Crystal record: K2NiGaAs2 (Cmce)

The starting structure is that of K2LiGaAs2 (Cmce), with Li replaced by Ni.

Method
VASP relaxed the atoms and the lattice in PBE, with PBE PAW potentials (K_sv, Ni_pv, Ga_d, As), a 520 eV cutoff, Gaussian smearing of 0.1 eV and 3×3×5 k-points along the computed cell's own vectors. The spins are collinear and spin–orbit coupling is left out, so no moment has an orbital part. An atom's moment is the part within a sphere round it, so the atoms' moments needn't add up to the cell's.

Computing times, on virtual CPUs of a shared Intel Xeon server
Method | k-points | Work | Runs | Total CPU time
PBE (VASP) | 3×3×5 | 1 cell of 24 atoms, relaxed | 12 | 9.9 h
A total includes any relaxation, mostly from another method's geometry, and further runs for band edges, spin states, other properties or references, whose cells and meshes can differ.

The atoms moved far, or the cell changed much in shape, as it relaxed. So its bonds may not be those of the starting structure. The PBE formation energy is against the pure elements, each relaxed by the same method, and has no fitted corrections. In a test on known compounds, such values lay typically 0.05 eV per atom from measured enthalpies, and over 0.18 in one case of ten. It doesn't show whether the crystal is stable against other compounds.

Results
Property | Method and value
Net spin moment of the 24-atom cell | PBE gives 0.00 μB
Formation energy | PBE gives −0.328 eV/atom
Volume | PBE gives 28.00 Å³ per atom

In PBE the state given has no atom with a moment of 0.1 μB or more, and no gap or one of under 0.1 eV. Its spins started with sizes of 1.5 μB on Ni. The crystal was first relaxed from a start with parallel spins, and two other patterns of signs were then tried at that geometry. Both ended with much the same moments as the first. An order that wasn't tried may lie lower. The relaxation kept the symmetry of the atoms and their starting spins. Any distortions of under 0.02 Å were then averaged out.

Structure
The crystal is orthorhombic (Cmce). Its 24-atom cell in fractional coordinates:
a, b, c = 11.808, 11.808, 5.597 Å; α, β, γ = 90°, 90°, 120.56°
K 0.0977 0.4023 0.75
K 0.6502 0.3498 0.7363
K 0.3498 0.6502 0.2637
K 0.5977 0.9023 0.75
K 0.4023 0.0977 0.25
K 0.9023 0.5977 0.25
K 0.8498 0.1502 0.2363
K 0.1502 0.8498 0.7637
Ni 0.1273 0.1273 0.5
Ni 0.8727 0.8727 0.5
Ni 0.3727 0.3727 0
Ni 0.6273 0.6273 0
Ga 0.8681 0.8681 0
Ga 0.3681 0.3681 0.5
Ga 0.6319 0.6319 0.5
Ga 0.1319 0.1319 0
As 0.8259 0.6741 0.75
As 0.0692 0.9308 0.277
As 0.4308 0.5692 0.777
As 0.5692 0.4308 0.223
As 0.6741 0.8259 0.25
As 0.1741 0.3259 0.25
As 0.3259 0.1741 0.75
As 0.9308 0.0692 0.723

Spin moments in μB, in the same order of atoms:
PBE: 0.00 0.00 0.00 0.00 0.00 0.00 0.00 0.00 0.00 0.00 0.00 0.00 0.00 0.00 0.00 0.00 0.00 0.00 0.00 0.00 0.00 0.00 0.00 0.00